Relaxed structures: InSe

A uniaxial stress strained InSe along [001]. Positive strain is tensile. The atoms and the rest of the lattice relaxed, so that the only stress is the imposed one.

InSe (C2/m), relaxed in vdW-DF2 (VASP):
{"group": "C2/m", "cell": {"a": 12.051, "b": 4.307, "c": 5.291, "beta": 108.95}, "sites": [["In", "4i", 0.1123, 0, 0.451], ["Se", "4i", 0.1623, 0.5, 0.1707]]}

InSe (C2/m), -1.5% uniaxial strain along [001], relaxed in HSE06+D3 (VASP):
{"group": "C2/m", "cell": {"a": 11.556, "b": 4.082, "c": 5.03, "beta": 109.68}, "sites": [["In", "4i", 0.1119, 0, 0.4522], ["Se", "4i", 0.1616, 0.5, 0.1672]]}

InSe (C2/m), -1.5% uniaxial strain along [001], relaxed in rVV10 (our DFT code) (doubtful: it relaxed to a cell whose proportions differ from the given one's by over 8%):
{"group": "C2/m", "cell": {"a": 12.022, "b": 4.227, "c": 4.654, "beta": 110.28}, "sites": [["In", "4i", 0.1146, 0, 0.4733], ["Se", "4i", 0.1547, 0.5, 0.1409]]}

InSe (C2/m), -1.5% uniaxial strain along [001], relaxed in r2SCAN+D3(BJ) (our DFT code) (doubtful: it relaxed to a cell whose proportions differ from the given one's by over 8%):
{"group": "C2/m", "cell": {"a": 11.75, "b": 4.116, "c": 4.689, "beta": 110.19}, "sites": [["In", "4i", 0.1133, 0, 0.4655], ["Se", "4i", 0.1575, 0.5, 0.1499]]}

InSe (C2/m), -1.5% uniaxial strain along [001], relaxed in vdW-DF2 (VASP):
{"group": "C2/m", "cell": {"a": 12.087, "b": 4.32, "c": 5.213, "beta": 108.94}, "sites": [["In", "4i", 0.1127, 0, 0.453], ["Se", "4i", 0.1616, 0.5, 0.1679]]}

InSe (C2/m), -3% uniaxial strain along [001], relaxed in HSE06+D3 (VASP):
{"group": "C2/m", "cell": {"a": 11.586, "b": 4.093, "c": 4.953, "beta": 109.71}, "sites": [["In", "4i", 0.1122, 0, 0.4541], ["Se", "4i", 0.161, 0.5, 0.164]]}

InSe (C2/m), -3% uniaxial strain along [001], relaxed in rVV10 (our DFT code) (doubtful: it relaxed to a cell whose proportions differ from the given one's by over 8%):
{"group": "C2/m", "cell": {"a": 12.059, "b": 4.243, "c": 4.583, "beta": 110.23}, "sites": [["In", "4i", 0.1153, 0, 0.479], ["Se", "4i", 0.1537, 0.5, 0.1389]]}

InSe (C2/m), -3% uniaxial strain along [001], relaxed in r2SCAN+D3(BJ) (our DFT code) (doubtful: it relaxed to a cell whose proportions differ from the given one's by over 8%):
{"group": "C2/m", "cell": {"a": 11.782, "b": 4.131, "c": 4.618, "beta": 110.13}, "sites": [["In", "4i", 0.1139, 0, 0.4697], ["Se", "4i", 0.1567, 0.5, 0.1476]]}

InSe (C2/m), -3% uniaxial strain along [001], relaxed in vdW-DF2 (VASP):
{"group": "C2/m", "cell": {"a": 12.125, "b": 4.333, "c": 5.132, "beta": 108.95}, "sites": [["In", "4i", 0.1131, 0, 0.4559], ["Se", "4i", 0.1608, 0.5, 0.1651]]}

InSe (C2/m), -4.5% uniaxial strain along [001], relaxed in HSE06+D3 (VASP):
{"group": "C2/m", "cell": {"a": 11.617, "b": 4.104, "c": 4.875, "beta": 109.72}, "sites": [["In", "4i", 0.1125, 0, 0.4564], ["Se", "4i", 0.1603, 0.5, 0.1608]]}

InSe (C2/m), -4.5% uniaxial strain along [001], relaxed in rVV10 (our DFT code) (doubtful: it relaxed to a cell whose proportions differ from the given one's by over 8%):
{"group": "C2/m", "cell": {"a": 12.098, "b": 4.259, "c": 4.512, "beta": 110.17}, "sites": [["In", "4i", 0.1161, 0, 0.4861], ["Se", "4i", 0.1525, 0.5, 0.1371]]}

InSe (C2/m), -4.5% uniaxial strain along [001], relaxed in r2SCAN+D3(BJ) (our DFT code) (doubtful: it relaxed to a cell whose proportions differ from the given one's by over 8%):
{"group": "C2/m", "cell": {"a": 11.815, "b": 4.145, "c": 4.546, "beta": 110.06}, "sites": [["In", "4i", 0.1144, 0, 0.4744], ["Se", "4i", 0.1559, 0.5, 0.1452]]}

InSe (C2/m), -4.5% uniaxial strain along [001], relaxed in vdW-DF2 (VASP):
{"group": "C2/m", "cell": {"a": 12.163, "b": 4.347, "c": 5.052, "beta": 108.94}, "sites": [["In", "4i", 0.1136, 0, 0.4589], ["Se", "4i", 0.16, 0.5, 0.1624]]}

InSe (C2/m), -4.5% uniaxial strain along [001], other dimensions held, relaxed in HSE06+D3 (VASP):
{"group": "C2/m", "cell": {"a": 11.458, "b": 4.073, "c": 4.878, "beta": 108.65}, "sites": [["In", "4i", 0.1127, 0, 0.4542], ["Se", "4i", 0.162, 0.5, 0.1593]]}

InSe (C2/m), -4.5% uniaxial strain along [001], other dimensions held, relaxed in rVV10 (our DFT code) (doubtful: it relaxed to a cell whose proportions differ from the given one's by over 8%):
{"group": "C2/m", "cell": {"a": 11.922, "b": 4.212, "c": 4.512, "beta": 109.49}, "sites": [["In", "4i", 0.116, 0, 0.4829], ["Se", "4i", 0.1532, 0.5, 0.1346]]}

InSe (C2/m), -4.5% uniaxial strain along [001], other dimensions held, relaxed in r2SCAN+D3(BJ) (our DFT code) (doubtful: it relaxed to a cell whose proportions differ from the given one's by over 8%):
{"group": "C2/m", "cell": {"a": 11.654, "b": 4.102, "c": 4.547, "beta": 109.4}, "sites": [["In", "4i", 0.1144, 0, 0.4722], ["Se", "4i", 0.1565, 0.5, 0.1425]]}

InSe (C2/m), -4.5% uniaxial strain along [001], other dimensions held, relaxed in vdW-DF2 (VASP):
{"group": "C2/m", "cell": {"a": 11.984, "b": 4.307, "c": 5.055, "beta": 108.0}, "sites": [["In", "4i", 0.1133, 0, 0.4556], ["Se", "4i", 0.1618, 0.5, 0.1609]]}
